Relaxed structures: SrVZnF6

Films of SrVZnF6 with (11-20) faces were cut to different thicknesses. Each has the bulk's composition, and bare surfaces. The in-plane lattice was held at the bulk's, and all atoms relaxed.

SrVZnF6 (P312), spin-polarized, relaxed in PBEsol:
{"group": "P312", "cell": {"a": 5.387, "c": 5.13}, "sites": [["F", "6l", 0.3367, 0.0266, 0.2862], ["Sr", "1c", "1/3", "2/3", 0], ["V", "1b", 0, 0, 0.5], ["Zn", "1f", "2/3", "1/3", 0.5]]}

The (11-20) surface of SrVZnF6 (P312), 5.4 Å film, spin-polarized, relaxed in HSE06:
18
Lattice="5.1976 0 0 0 9.38 0 0 0 17.6504" pbc="T T F"
F 1.06 2.871 6.627
F 1.355 6.247 6.807
F 0.949 9.311 7.311
Zn 2.076 1.593 7.532
V 2.318 7.807 7.52
F 3.403 0.178 7.906
Sr 0.149 4.608 7.954
F 3.415 3.043 8.163
F 3.841 6.552 8.214
F 1.356 1.862 9.437
F 1.783 7.733 9.487
F 1.794 4.868 9.744
Sr 5.049 9.298 9.696
V 2.88 3.117 10.13
Zn 3.121 6.283 10.118
F 4.249 4.621 10.339
F 3.843 1.557 10.844
F 4.138 7.561 11.023

The (11-20) surface of SrVZnF6 (P312), 5.4 Å film, spin-polarized, relaxed in PBEsol:
18
Lattice="5.13 0 0 0 9.3301 0 0 0 17.6504" pbc="T T F"
F 0.817 2.734 6.569
F 1.503 6.177 6.904
F 0.885 9.139 7.393
Zn 1.937 1.566 7.484
V 2.325 7.755 7.634
F 3.323 0.254 7.869
F 3.111 3.255 8.038
Sr 0.194 4.532 7.966
F 3.918 6.574 8.269
F 1.212 1.909 9.381
F 2.019 7.92 9.612
Sr 4.936 9.197 9.684
F 1.807 4.919 9.782
V 2.805 3.089 10.016
Zn 3.193 6.231 10.167
F 4.245 4.474 10.257
F 3.627 1.512 10.747
F 4.312 7.399 11.082

The (11-20) surface of SrVZnF6 (P312), 5.4 Å film, spin-polarized, relaxed in r2SCAN:
18
Lattice="5.18 0 0 0 9.3312 0 0 0 17.6504" pbc="T T F"
F 0.89 2.757 6.555
F 1.518 6.135 6.954
F 0.934 9.172 7.349
Zn 1.986 1.58 7.485
V 2.396 7.768 7.579
F 3.386 0.276 7.847
Sr 0.174 4.507 7.998
F 3.197 3.177 8.085
F 4 6.617 8.306
F 1.18 1.952 9.345
F 1.983 7.843 9.566
Sr 5.006 9.173 9.652
F 1.794 4.941 9.804
V 2.784 3.103 10.071
Zn 3.194 6.245 10.165
F 4.246 4.506 10.301
F 3.662 1.47 10.696
F 4.29 7.423 11.095

The (11-20) surface of SrVZnF6 (P312), 8.1 Å film, spin-polarized, relaxed in HSE06:
27
Lattice="5.1976 0 0 0 9.38 0 0 0 20.3435" pbc="T T F"
F 1.722 0.055 6.515
F 1.432 3.015 6.642
F 1.362 6.403 6.653
Zn 2.397 1.589 7.474
V 2.491 7.849 7.458
Sr 0.075 4.689 7.567
F 3.645 0.054 8.224
F 3.636 2.968 8.341
F 3.625 6.341 8.399
F 1.485 7.651 9.24
F 1.421 1.653 9.254
F 1.43 4.685 9.533
V 2.599 3.089 10.172
Zn 2.599 6.232 10.172
Sr 0 9.333 10.172
F 3.767 4.685 10.811
F 3.776 1.653 11.09
F 3.713 7.651 11.103
F 1.573 6.341 11.945
F 1.562 2.968 12.002
F 1.553 0.054 12.119
Sr 5.122 4.689 12.776
Zn 2.801 1.589 12.87
V 2.707 7.849 12.886
F 3.766 3.015 13.701
F 3.836 6.403 13.691
F 3.475 0.055 13.829

The (11-20) surface of SrVZnF6 (P312), 8.1 Å film, spin-polarized, relaxed in PBEsol:
27
Lattice="5.13 0 0 0 9.3301 0 0 0 20.3435" pbc="T T F"
F 1.837 0.033 6.43
F 1.365 2.984 6.653
F 1.369 6.394 6.7
Zn 2.371 1.59 7.473
V 2.457 7.846 7.487
Sr 0.068 4.687 7.583
F 3.591 0.067 8.257
F 3.58 2.975 8.353
F 3.567 6.332 8.406
F 1.449 7.573 9.223
F 1.4 1.627 9.259
F 1.396 4.629 9.542
V 2.565 3.053 10.172
Zn 2.565 6.169 10.172
Sr 0 9.263 10.172
F 3.734 4.629 10.801
F 3.73 1.627 11.085
F 3.681 7.573 11.121
F 1.563 6.332 11.937
F 1.55 2.975 11.99
F 1.539 0.067 12.087
Sr 5.062 4.687 12.76
Zn 2.759 1.59 12.87
V 2.673 7.846 12.857
F 3.761 6.394 13.643
F 3.765 2.984 13.69
F 3.293 0.033 13.914

The (11-20) surface of SrVZnF6 (P312), 8.1 Å film, spin-polarized, relaxed in r2SCAN:
27
Lattice="5.18 0 0 0 9.3312 0 0 0 20.3435" pbc="T T F"
F 1.708 0.052 6.531
F 1.456 3.005 6.658
F 1.389 6.361 6.674
Zn 2.397 1.581 7.495
V 2.497 7.816 7.469
Sr 0.065 4.663 7.577
F 3.628 0.076 8.24
F 3.639 2.945 8.36
F 3.63 6.322 8.427
F 1.484 7.598 9.234
F 1.405 1.645 9.256
F 1.415 4.659 9.542
V 2.59 3.069 10.172
Zn 2.59 6.189 10.172
Sr 0 9.269 10.172
F 3.765 4.659 10.801
F 3.775 1.645 11.088
F 3.696 7.598 11.11
F 1.55 6.322 11.917
F 1.541 2.945 11.984
F 1.552 0.076 12.104
Zn 2.783 1.581 12.849
Sr 5.115 4.663 12.766
V 2.683 7.816 12.874
F 3.724 3.005 13.686
F 3.791 6.361 13.669
F 3.472 0.052 13.812

The (11-20) surface of SrVZnF6 (P312), 10.8 Å film, spin-polarized, relaxed in HSE06:
36
Lattice="5.1976 0 0 0 9.38 0 0 0 23.0365" pbc="T T F"
F 1.688 0.064 6.534
F 1.474 3.034 6.634
F 1.37 6.409 6.636
Zn 2.4 1.596 7.477
Sr 0.088 4.694 7.548
V 2.485 7.857 7.453
F 3.648 0.065 8.196
F 3.685 2.951 8.348
F 3.651 6.361 8.392
F 1.497 7.679 9.244
F 1.441 1.652 9.263
F 1.5 4.69 9.462
V 2.633 3.099 10.166
Zn 2.63 6.231 10.158
Sr 5.142 9.349 10.15
F 3.771 4.693 10.89
F 3.683 7.67 11.116
F 3.703 1.635 11.168
F 1.515 2.98 11.921
F 1.495 6.325 11.869
F 1.427 0.003 12.146
Zn 2.568 1.541 12.878
Sr 0.056 4.659 12.886
V 2.565 7.789 12.871
F 3.698 0 13.574
F 3.7 2.989 13.793
F 3.756 6.342 13.774
F 1.547 1.671 14.644
F 1.512 7.641 14.689
F 1.55 4.755 14.841
Sr 5.109 0.004 15.488
V 2.713 3.167 15.584
Zn 2.797 6.286 15.56
F 3.828 1.719 16.401
F 3.723 7.724 16.403
F 3.51 4.754 16.503

The (11-20) surface of SrVZnF6 (P312), 10.8 Å film, spin-polarized, relaxed in PBEsol:
36
Lattice="5.13 0 0 0 9.3301 0 0 0 23.0365" pbc="T T F"
F 1.812 0.042 6.448
F 1.392 3.008 6.646
F 1.393 6.405 6.7
Zn 2.373 1.605 7.473
V 2.462 7.861 7.498
Sr 0.079 4.705 7.567
F 3.601 0.092 8.236
F 3.623 2.974 8.346
F 3.606 6.367 8.424
F 1.473 7.605 9.247
F 1.419 1.623 9.266
F 1.471 4.644 9.471
V 2.595 3.065 10.154
Zn 2.601 6.176 10.181
Sr 5.079 9.276 10.163
F 3.727 4.634 10.892
F 3.653 1.61 11.15
F 3.643 7.614 11.149
F 1.487 2.949 11.887
F 1.477 6.276 11.887
F 1.403 9.299 12.144
Zn 2.529 1.511 12.855
Sr 0.051 4.611 12.873
V 2.535 7.73 12.882
F 3.659 9.309 13.566
F 3.657 2.94 13.79
F 3.711 6.288 13.77
F 1.524 1.702 14.612
F 1.507 7.639 14.691
F 1.529 4.757 14.801
Sr 5.051 0.04 15.47
V 2.668 3.196 15.538
Zn 2.757 6.27 15.564
F 3.737 1.74 16.337
F 3.738 7.673 16.39
F 3.318 4.707 16.588

The (11-20) surface of SrVZnF6 (P312), 10.8 Å film, spin-polarized, relaxed in r2SCAN:
36
Lattice="5.18 0 0 0 9.3312 0 0 0 23.0365" pbc="T T F"
F 1.657 0.063 6.572
F 1.508 3.032 6.659
F 1.392 6.369 6.667
Zn 2.402 1.59 7.505
V 2.487 7.824 7.474
Sr 0.078 4.668 7.568
F 3.635 0.087 8.206
F 3.699 2.921 8.376
F 3.661 6.345 8.426
F 1.434 1.647 9.277
F 1.505 7.631 9.256
F 1.502 4.665 9.468
Sr 5.126 9.292 10.15
V 2.634 3.08 10.175
Zn 2.63 6.191 10.169
F 3.778 4.669 10.89
F 3.678 7.624 11.126
F 3.695 1.618 11.18
F 1.502 2.958 11.911
F 1.485 6.283 11.856
F 1.402 0.003 12.146
Zn 2.55 1.526 12.867
Sr 0.054 4.626 12.887
V 2.546 7.746 12.862
F 3.678 -0.001 13.568
F 3.675 2.965 13.781
F 3.746 6.313 13.759
F 1.519 1.68 14.61
F 1.481 7.587 14.66
F 1.545 4.753 14.83
Sr 5.102 0.002 15.469
Zn 2.779 6.255 15.532
V 2.693 3.158 15.562
F 3.788 1.703 16.37
F 3.672 7.698 16.378
F 3.523 4.729 16.465
